Orthorhombic Ti6InSn from first principles

This crystal was built from Ti3In (Pmmn) by making a 1 + 1 superlattice of In and Sn (010) planes ({11-20} on the underlying hexagonal axes).

Method
r2SCAN: meta-GGA DFT (VASP), gave the structure
PBEsol: plane-wave DFT (VASP), relaxed for itself
MACE-MPA-0: machine-learned potential, relaxed for itself

Computing times, on virtual CPUs of a shared Intel Xeon server
Method | k-points | One run
r2SCAN (VASP) | 8×7×7 | not given
r2SCAN (GPAW) | 8×7×7 | 4.4 min on 8 CPUs
PBEsol (VASP) | 8×7×7 | not given
MS-B86bl (VASP) | 8×7×7 | not given
MACE-MPA-0 | n/a | under 1 s on 1 CPU
One run is the wall time to compute the 8-atom cell from scratch, at fixed geometry with those k-points, plus any analysis of its bands, orbitals and charges, which differs between methods.

The density of states is a broadened average over interpolated bands, and can be 20% or more from the value at the Fermi level itself. The k-mesh alone can make changes of about 3% in the density of states, so its trend here is hardly resolved.

Structure
data_Ti6InSn
_symmetry_space_group_name_H-M 'Pmm2'
_symmetry_Int_Tables_number 25
_cell_length_a 4.779
_cell_length_b 5.706
_cell_length_c 5.27
_cell_angle_alpha 90
_cell_angle_beta 90
_cell_angle_gamma 90
loop_
_atom_site_label
_atom_site_fract_x
_atom_site_fract_y
_atom_site_fract_z
Ti1 0.5 0.5 0.1513
Ti2 0 0 0.8518
Ti3 0.5 0.2502 0.6423
Ti4 0 0.247 0.3568
Sn1 0.5 0 0.1558
In1 0 0.5 0.8429

Properties
Formation energy (eV/atom): r2SCAN gives −0.258, PBEsol gives −0.259, MACE-MPA-0 gives −0.217
Volume per atom (Å³): r2SCAN gives 17.96, PBEsol gives 17.41, MACE-MPA-0 gives 18.05
Bulk modulus (GPa): MACE-MPA-0 gives 120
Density of states within 0.4 eV of E_F (states/eV per atom): r2SCAN gives 1.01, PBEsol gives 1.11

It has no band gap in r2SCAN, and the states at the Fermi level are mainly Ti d.

Stability
At 0 K, MACE-MPA-0 finds no imaginary vibration in a supercell of 64 atoms.